Relaxed structures: Zr3Co2Cu

Films of Zr3Co2Cu with (110) faces were cut to different thicknesses. Each has the bulk's composition, and bare surfaces. The in-plane lattice was held at the bulk's, and all atoms relaxed.

The (110) surface of Zr3Co2Cu (P4/mmm), 4.5 Å film, relaxed in r2SCAN (VASP):
12
Lattice="9.5553 0 0 0 4.5209 0 0 0 15.2427" pbc="T T F"
Zr 0 2.26 6.448
Zr 3.03 2.26 6.443
Zr 6.526 2.26 6.443
Co 1.598 0 6.835
Cu 4.778 0 6.832
Co 7.957 0 6.835
Co 1.598 2.26 8.407
Cu 4.778 2.26 8.41
Co 7.957 2.26 8.407
Zr 0 0 8.795
Zr 3.03 0 8.8
Zr 6.526 0 8.8

The (110) surface of Zr3Co2Cu (P4/mmm), 4.5 Å film, relaxed in PBEsol (Quantum ESPRESSO):
12
Lattice="9.4621 0 0 0 4.4816 0 0 0 15.2427" pbc="T T F"
Zr 3.015 2.241 6.445
Zr 6.447 2.241 6.445
Zr 0 2.241 6.46
Co 1.592 0 6.848
Cu 4.731 0 6.825
Co 7.871 0 6.848
Co 1.592 2.241 8.395
Cu 4.731 2.241 8.417
Co 7.871 2.241 8.395
Zr 0 0 8.783
Zr 3.015 0 8.797
Zr 6.447 0 8.797

The (110) surface of Zr3Co2Cu (P4/mmm), 6.7 Å film, relaxed in r2SCAN (VASP):
18
Lattice="9.5553 0 0 0 4.5209 0 0 0 17.4854" pbc="T T F"
Zr 0 2.26 6.445
Zr 3.052 2.26 6.474
Zr 6.503 2.26 6.474
Cu 4.778 0 6.649
Co 1.58 0 6.756
Co 7.975 0 6.756
Zr 0 0 8.743
Zr 3.118 0 8.743
Zr 6.438 0 8.743
Co 1.57 2.26 8.743
Cu 4.778 2.26 8.743
Co 7.985 2.26 8.743
Co 1.58 0 10.729
Co 7.975 0 10.729
Cu 4.778 0 10.836
Zr 0 2.26 11.04
Zr 3.052 2.26 11.011
Zr 6.503 2.26 11.011

The (110) surface of Zr3Co2Cu (P4/mmm), 6.7 Å film, relaxed in PBEsol (Quantum ESPRESSO):
18
Lattice="9.4621 0 0 0 4.4816 0 0 0 17.4854" pbc="T T F"
Zr 0 2.241 6.494
Zr 3.024 2.241 6.484
Zr 6.438 2.241 6.484
Cu 4.731 0 6.654
Co 1.574 0 6.764
Co 7.888 0 6.764
Zr 0 0 8.743
Zr 3.092 0 8.743
Zr 6.37 0 8.743
Co 1.606 2.241 8.743
Cu 4.731 2.241 8.743
Co 7.856 2.241 8.743
Co 1.574 0 10.721
Co 7.888 0 10.721
Cu 4.731 0 10.831
Zr 0 2.241 10.992
Zr 3.024 2.241 11.001
Zr 6.438 2.241 11.001

The (110) surface of Zr3Co2Cu (P4/mmm), 9.0 Å film, relaxed in r2SCAN (VASP):
24
Lattice="9.5553 0 0 0 4.5209 0 0 0 19.7281" pbc="T T F"
Zr 0 2.26 6.369
Zr 3.043 2.26 6.388
Zr 6.512 2.26 6.388
Cu 4.778 0 6.674
Co 1.596 0 6.752
Co 7.959 0 6.752
Co 1.559 2.26 8.474
Cu 4.778 2.26 8.451
Co 7.997 2.26 8.474
Zr 0 0 8.73
Zr 3.1 0 8.748
Zr 6.455 0 8.748
Zr 0 2.26 10.998
Zr 3.1 2.26 10.98
Zr 6.455 2.26 10.98
Co 1.559 0 11.254
Cu 4.778 0 11.277
Co 7.997 0 11.254
Co 1.596 2.26 12.976
Co 7.959 2.26 12.976
Cu 4.778 2.26 13.054
Zr 3.043 0 13.34
Zr 6.512 0 13.34
Zr 0 0 13.359

The (110) surface of Zr3Co2Cu (P4/mmm), 9.0 Å film, relaxed in PBEsol (Quantum ESPRESSO):
24
Lattice="9.4621 0 0 0 4.4816 0 0 0 19.7281" pbc="T T F"
Zr 0 2.241 6.393
Zr 3.028 2.241 6.402
Zr 6.434 2.241 6.402
Cu 4.731 0 6.706
Co 1.581 0 6.761
Co 7.881 0 6.761
Co 1.561 2.241 8.445
Co 7.901 2.241 8.445
Cu 4.731 2.241 8.472
Zr 0 0 8.738
Zr 3.061 0 8.763
Zr 6.401 0 8.763
Zr 0 2.241 10.991
Zr 3.061 2.241 10.965
Zr 6.401 2.241 10.965
Co 1.561 0 11.283
Cu 4.731 0 11.256
Co 7.901 0 11.283
Co 1.581 2.241 12.967
Cu 4.731 2.241 13.023
Co 7.881 2.241 12.967
Zr 0 0 13.335
Zr 3.028 0 13.326
Zr 6.434 0 13.326
